Relaxed structures: Ta

In pure Ta, one Ta atom in 32 was replaced by V, Mn or In. All runs used one cell of 32 atoms, in which the atoms and the lattice relaxed.

V substituting for Ta in Ta (Im-3m), 1 in 32, relaxed in PBE (Quantum ESPRESSO):
{"group": "Fm-3m", "cell": {"a": 13.234}, "sites": [["Ta", "4b", 0, 0, 0.5], ["Ta", "8c", 0.25, 0.25, 0.25], ["Ta", "24d", 0, 0.25, 0.25], ["Ta", "24e", 0, 0, 0.2502], ["Ta", "32f", 0.1229, 0.1229, 0.1229], ["Ta", "32f", 0.1254, 0.1254, 0.3746], ["V", "4a", 0, 0, 0]]}

Mn substituting for Ta in Ta (Im-3m), 1 in 32, relaxed in PBE (Quantum ESPRESSO):
{"group": "Fm-3m", "cell": {"a": 13.211}, "sites": [["Mn", "4a", 0, 0, 0], ["Ta", "4b", 0, 0, 0.5], ["Ta", "8c", 0.25, 0.25, 0.25], ["Ta", "24d", 0, 0.25, 0.25], ["Ta", "24e", 0, 0, 0.2525], ["Ta", "32f", 0.1208, 0.1208, 0.1208], ["Ta", "32f", 0.1258, 0.1258, 0.3742]]}
